Relaxed structures: Sr2Pd3CuSb4

In Sr2Pd3CuSb4, one Sb atom in 16 (site 3 of 3) was replaced by Sn or Bi. All runs used one cell of 40 atoms, in which the atoms and the lattice relaxed.

Sr2Pd3CuSb4 (P-4m2), relaxed in r2SCAN:
{"group": "P-4m2", "cell": {"a": 4.629, "c": 10.86}, "sites": [["Cu", "1b", 0.5, 0.5, 0], ["Pd", "1a", 0, 0, 0], ["Pd", "2g", 0, 0.5, 0.6293], ["Sb", "1c", 0.5, 0.5, 0.5], ["Sb", "1d", 0, 0, 0.5], ["Sb", "2g", 0, 0.5, 0.8736], ["Sr", "2g", 0, 0.5, 0.2396]]}

Sr2Pd3CuSb4 (P-4m2), relaxed in PBEsol:
{"group": "P-4m2", "cell": {"a": 4.583, "c": 10.776}, "sites": [["Cu", "1b", 0.5, 0.5, 0], ["Pd", "1a", 0, 0, 0], ["Pd", "2g", 0, 0.5, 0.6305], ["Sb", "1c", 0.5, 0.5, 0.5], ["Sb", "1d", 0, 0, 0.5], ["Sb", "2g", 0, 0.5, 0.8739], ["Sr", "2g", 0, 0.5, 0.2394]]}

Sr2Pd3CuSb4 (P-4m2), relaxed in HSE06:
{"group": "P-4m2", "cell": {"a": 4.61, "c": 10.912}, "sites": [["Cu", "1b", 0.5, 0.5, 0], ["Pd", "1a", 0, 0, 0], ["Pd", "2g", 0, 0.5, 0.6299], ["Sb", "1c", 0.5, 0.5, 0.5], ["Sb", "1d", 0, 0, 0.5], ["Sb", "2g", 0, 0.5, 0.8731], ["Sr", "2g", 0, 0.5, 0.2389]]}

Sn substituting for Sb (site 3 of 3) in Sr2Pd3CuSb4 (P-4m2), 1 in 16, relaxed in r2SCAN:
40
Lattice="0 9.2627 0 -9.318 0 0 4.659 4.6314 10.7908" pbc="T T T"
Pd -4.659 0.008 0.015
Pd 0 0.006 0.002
Pd -4.659 4.623 0.015
Pd 0 4.625 0.002
Sb -6.986 4.64 1.345
Sb -2.332 4.64 1.345
Sb -6.986 9.254 1.345
Sb -2.332 9.254 1.345
Sr -4.659 2.316 2.602
Sr 0 2.316 2.575
Sr -4.659 6.947 2.593
Sr 0 6.947 2.602
Pd -6.993 4.624 4.002
Pd -2.325 4.624 4.002
Pd -6.993 9.27 4.002
Pd -2.325 9.27 4.002
Sb -4.659 4.627 5.377
Sb 0 4.622 5.395
Sb -2.324 6.947 5.396
Sb 2.324 6.947 5.396
Sb -4.659 9.267 5.377
Sb 0 9.272 5.395
Sb -2.317 11.578 5.418
Sb 2.317 11.578 5.418
Pd -4.659 6.947 6.768
Pd 0 6.947 6.772
Pd -4.659 11.578 6.77
Pd 0 11.578 6.825
Sr -2.341 4.64 8.202
Sr 2.341 4.64 8.202
Sr -2.341 9.254 8.202
Sr 2.341 9.254 8.202
Sb -4.659 6.947 9.428
Sb 0 6.947 9.418
Sb -4.659 11.578 9.421
Sn 0 11.578 9.489
Cu -2.326 6.947 10.788
Cu 2.326 6.947 10.788
Cu -2.354 11.578 10.787
Cu 2.354 11.578 10.787

Sn substituting for Sb (site 3 of 3) in Sr2Pd3CuSb4 (P-4m2), 1 in 16, relaxed in PBEsol:
40
Lattice="0 9.1758 0 -9.2199 0 0 4.61 4.5879 10.7108" pbc="T T T"
Pd -4.61 0.023 0.017
Pd -4.61 4.565 0.017
Pd 0 4.588 0.003
Cu -6.947 6.882 -0.001
Cu -2.273 6.882 -0.001
Pd 0 9.176 0.003
Sb -6.913 4.596 1.334
Sb -2.307 4.596 1.334
Sb -6.913 9.168 1.334
Sb -2.307 9.168 1.334
Sr -4.61 2.294 2.582
Sr 0 2.294 2.553
Sr -4.61 6.882 2.565
Sr 0 6.882 2.583
Pd -6.918 4.581 3.959
Pd -2.302 4.581 3.959
Pd -6.918 9.182 3.959
Pd -2.302 9.182 3.959
Sb -4.61 4.586 5.341
Sb -4.61 9.178 5.341
Sb 0 4.578 5.353
Sb -2.303 6.882 5.354
Sb 2.303 6.882 5.354
Sb 0 9.186 5.353
Sb -2.294 11.47 5.373
Sb 2.294 11.47 5.373
Pd -4.61 6.882 6.738
Pd 0 6.882 6.732
Pd -4.61 11.47 6.733
Pd 0 11.47 6.781
Sr -2.313 4.594 8.143
Sr 2.313 4.594 8.143
Sr -2.313 9.17 8.143
Sr 2.313 9.17 8.143
Sb 0 6.882 9.346
Sb -4.61 6.882 9.367
Sb -4.61 11.47 9.352
Sn 0 11.47 9.421
Cu -2.296 6.882 10.708
Cu 2.296 6.882 10.708

Sn substituting for Sb (site 3 of 3) in Sr2Pd3CuSb4 (P-4m2), 1 in 16, relaxed in HSE06:
40
Lattice="0 9.2307 0 -9.2878 0 0 4.6439 4.6153 10.8335" pbc="T T T"
Pd -4.644 0.02 0.018
Pd 0 0.004 0.002
Pd -4.644 4.595 0.018
Pd 0 4.611 0.002
Cu -7.022 6.923 0.009
Cu -2.266 6.923 0.009
Sb -6.96 4.627 1.351
Sb -2.328 4.627 1.351
Sb -6.96 9.219 1.351
Sb -2.328 9.219 1.351
Sr -4.644 2.308 2.611
Sr 0 2.308 2.568
Sr -4.644 6.923 2.604
Sr 0 6.923 2.613
Pd -6.971 4.605 4.01
Pd -2.317 4.605 4.01
Pd -6.971 9.241 4.01
Pd -2.317 9.241 4.01
Sb -4.644 4.61 5.397
Sb 0 4.6 5.416
Sb -2.314 6.923 5.413
Sb 2.314 6.923 5.413
Sb -4.644 9.236 5.397
Sb 0 9.246 5.416
Sb -2.303 11.538 5.443
Sb 2.303 11.538 5.443
Pd -4.644 6.923 6.793
Pd 0 6.923 6.798
Pd -4.644 11.538 6.793
Pd 0 11.538 6.88
Sr -2.34 4.631 8.236
Sr 2.34 4.631 8.236
Sr -2.34 9.215 8.236
Sr 2.34 9.215 8.236
Sb 0 6.923 9.442
Sb -4.644 11.538 9.443
Sb -4.644 6.923 9.462
Sn 0 11.538 9.553
Cu -2.314 6.923 10.828
Cu 2.314 6.923 10.828

Bi substituting for Sb (site 3 of 3) in Sr2Pd3CuSb4 (P-4m2), 1 in 16, relaxed in r2SCAN:
40
Lattice="0 9.2797 0 -9.2947 0 0 4.6473 4.6399 10.8566" pbc="T T T"
Pd -4.647 0.144 0.052
Pd -4.647 4.496 0.052
Cu -7.136 6.96 0.054
Cu -2.158 6.96 0.054
Sb -6.975 4.641 1.372
Sb -2.32 4.641 1.372
Sb -6.975 9.278 1.372
Sb -2.32 9.278 1.372
Sr -4.647 2.32 2.638
Sr 0 2.32 2.586
Sr -4.647 6.96 2.579
Sr 0 6.96 2.644
Pd -6.971 4.641 4.027
Pd -2.323 4.641 4.027
Pd -6.971 9.279 4.027
Pd -2.323 9.279 4.027
Sb -6.973 2.32 5.419
Sb -2.322 2.32 5.419
Sb 0 4.636 5.414
Sb -4.647 4.655 5.421
Sb -6.955 6.96 5.427
Sb -2.34 6.96 5.427
Sb -4.647 9.265 5.421
Sb 0 9.284 5.414
Pd 0 6.96 6.78
Pd -4.647 11.6 6.785
Pd 0 11.6 6.788
Pd -4.647 6.96 6.858
Sr -2.338 4.653 8.248
Sr 2.338 4.653 8.248
Sr -2.338 9.267 8.248
Sr 2.338 9.267 8.248
Sb 0 6.96 9.412
Sb -4.647 11.6 9.418
Sb -4.647 6.96 9.529
Bi 0 11.6 9.553
Cu -2.259 6.96 10.851
Cu 2.259 6.96 10.851
Pd -4.647 9.335 10.852
Pd -4.647 13.864 10.852

Bi substituting for Sb (site 3 of 3) in Sr2Pd3CuSb4 (P-4m2), 1 in 16, relaxed in PBEsol:
40
Lattice="0 9.1881 0 -9.1994 0 0 4.5997 4.594 10.7757" pbc="T T T"
Pd -4.6 0.145 0.052
Pd -4.6 4.449 0.052
Cu -7.064 6.891 0.053
Cu -2.135 6.891 0.053
Sb -6.905 4.594 1.358
Sb -2.294 4.594 1.358
Sb -6.905 9.188 1.358
Sb -2.294 9.188 1.358
Sr -4.6 2.297 2.618
Sr 0 2.297 2.564
Sr -4.6 6.891 2.558
Sr 0 6.891 2.623
Pd -6.9 4.595 3.983
Pd -2.299 4.595 3.983
Pd -6.9 9.188 3.983
Pd -2.299 9.188 3.983
Sb -2.296 2.297 5.379
Sb 2.296 2.297 5.379
Sb -4.6 4.61 5.38
Sb 0 4.588 5.375
Sb -6.883 6.891 5.384
Sb -2.317 6.891 5.384
Sb -4.6 9.172 5.38
Sb 0 9.195 5.375
Pd 0 6.891 6.737
Pd -4.6 11.485 6.742
Pd -4.6 6.891 6.824
Pd 0 11.485 6.762
Sr -2.314 4.608 8.188
Sr 2.314 4.608 8.188
Sr -2.314 9.174 8.188
Sr 2.314 9.174 8.188
Sb 0 6.891 9.338
Sb -4.6 11.485 9.343
Sb -4.6 6.891 9.467
Bi 0 11.485 9.497
Cu -2.233 6.891 10.77
Cu 2.233 6.891 10.77
Pd -4.6 9.246 10.77
Pd -4.6 13.725 10.77

Bi substituting for Sb (site 3 of 3) in Sr2Pd3CuSb4 (P-4m2), 1 in 16, relaxed in HSE06:
40
Lattice="0 9.2429 0 -9.2513 0 0 4.6256 4.6215 10.9121" pbc="T T T"
Pd -4.626 0.126 0.049
Pd -4.626 4.495 0.049
Cu -7.078 6.932 0.048
Cu -2.174 6.932 0.048
Sb -6.943 4.622 1.385
Sb -2.309 4.622 1.385
Sb -6.943 9.243 1.385
Sb -2.309 9.243 1.385
Sr -4.626 2.311 2.637
Sr 0 2.311 2.597
Sr -4.626 6.932 2.591
Sr 0 6.932 2.641
Pd -6.938 4.623 4.041
Pd -2.313 4.623 4.041
Pd -6.938 9.241 4.041
Pd -2.313 9.241 4.041
Sb -6.938 2.311 5.446
Sb -2.313 2.311 5.446
Sb 0 4.62 5.443
Sb 0 9.244 5.443
Sb -4.626 4.634 5.451
Sb -6.925 6.932 5.454
Sb -2.327 6.932 5.454
Sb -4.626 9.23 5.451
Pd 0 6.932 6.832
Pd -4.626 11.554 6.835
Pd 0 11.554 6.821
Pd -4.626 6.932 6.894
Sr -2.329 4.637 8.297
Sr 2.329 4.637 8.297
Sr -2.329 9.228 8.297
Sr 2.329 9.228 8.297
Sb 0 6.932 9.469
Sb -4.626 11.554 9.471
Sb -4.626 6.932 9.564
Bi 0 11.554 9.586
Cu -2.266 6.932 10.908
Cu 2.266 6.932 10.908
Pd -4.626 9.286 10.907
Pd -4.626 13.821 10.907
